Computed properties of Ge6Se5Te (C2/m)

The starting structure is that of GeSe (Fm-3m), with 1/6 of the Se replaced by Te in one ordered arrangement.

How was it computed?
We optimised the atoms and lattice with plane-wave r2SCAN in VASP, keeping the symmetry. For comparison we relaxed it with PBEsol (Quantum ESPRESSO) and the machine-learned potential MACE-MPA-0.

Computing times, on virtual CPUs of a shared AMD EPYC server
Method | k-points | One run
r2SCAN (VASP) | 7×7×7 | not given
r2SCAN (GPAW) | 7×7×7 | 30 min on 8 CPUs
PBEsol (Quantum ESPRESSO) | 7×7×7 | not given
MACE-MPA-0 | n/a | under 1 s on 1 CPU
One run is the wall time to compute the 12-atom cell from scratch, at fixed geometry with those k-points, plus any analysis of its bands, orbitals and charges, which differs between methods.

A machine-learned potential finds that this structure, once disturbed, distorts and gains at least 17 meV per atom. Spin-orbit coupling is left out of the properties listed below, though the crystal holds Te.

Where are the atoms?
data_Ge6Se5Te
_symmetry_space_group_name_H-M 'C2/m'
_symmetry_Int_Tables_number 12
_cell_length_a 13.295
_cell_length_b 4.036
_cell_length_c 11.541
_cell_angle_alpha 90
_cell_angle_beta 114.72
_cell_angle_gamma 90
loop_
_atom_site_label
_atom_site_fract_x
_atom_site_fract_y
_atom_site_fract_z
Ge1 0.1645 0 0.0945
Ge2 0.4989 0 0.2408
Ge3 0.1747 0 0.6062
Se1 0.1714 0 0.8267
Se2 0.1557 0 0.3164
Se3 0 0.5 0
Te1 0 0.5 0.5

What does the calculation predict?
Property | Method and value
Band gap (eV) | r2SCAN gives 0.18, PBEsol gives 0.00
Formation energy (eV/atom) | r2SCAN gives −0.113, PBEsol gives −0.206, MACE-MPA-0 gives −0.194
Volume per atom (Å³) | r2SCAN gives 23.44, PBEsol gives 22.19, MACE-MPA-0 gives 23.81
Bulk modulus (GPa) | MACE-MPA-0 gives 33

The r2SCAN gap is so narrow that the bands may be crossed or inverted.

What is known of its stability?
At 0 K, MACE-MPA-0 finds it unstable, with imaginary vibration at the zone centre (down to 50i cm⁻¹).